Relaxed structures: Y2Sc2AlN5

The amount of C in Y2Sc2AlN5 was varied, by putting it in place of one N atom (next to 3 Al and 3 Y) in cells of 30 and 10 atoms. In each cell the atoms and the lattice relaxed.

C substituting for N (next to 3 Al and 3 Y) in Y2Sc2AlN5 (R3m), 6.67% C, spin-polarized, relaxed in PBEsol (VASP):
30
Lattice="4.8744 2.8149 -0.0005 0 5.6298 -0.0009 0 -1.8788 13.056" pbc="T T T"
N 1.624 0.939 1.383
N 0.001 3.754 1.383
N 3.25 3.753 1.383
Y 0.007 1.873 2.812
Y 3.25 1.886 2.811
Y 1.617 4.688 2.811
N 0 0 4.252
N 1.625 2.815 4.252
C 3.25 5.63 4.348
Al 1.544 0.985 5.311
Al 3.25 3.661 5.311
Al 0.081 3.8 5.31
N 0.028 1.858 6.488
N 3.25 1.905 6.487
N 1.597 4.672 6.488
Sc 0.001 -0.003 7.731
Sc 1.624 2.812 7.73
Sc 3.25 5.627 7.664
N 1.625 0.935 9.013
N 3.25 3.751 9.013
N 4.874 6.565 9.012
Sc 3.25 1.87 10.263
Sc 1.629 4.691 10.263
Sc 4.87 4.691 10.263
N 1.625 2.813 11.563
N 4.874 2.813 11.563
N 3.25 5.627 11.559
Y 1.624 0.937 12.976
Y 0.001 3.752 12.976
Y 3.25 3.751 12.985

C substituting for N (next to 3 Al and 3 Y) in Y2Sc2AlN5 (R3m), 20% C, spin-polarized, relaxed in PBEsol (VASP):
10
Lattice="1.6241 2.8129 0 3.2481 0 0 -1.6241 -0.9376 -13.2998" pbc="T T T"
N 0 0 -11.967
Y 1.624 0.938 -10.526
C 3.248 1.875 -8.952
Al 0 0 -7.797
N 1.624 0.938 -6.613
Sc 3.248 1.875 -5.395
N 0 0 -4.09
Sc 1.624 0.938 -2.841
N 3.248 1.875 -1.544
Y 0 0 -0.124
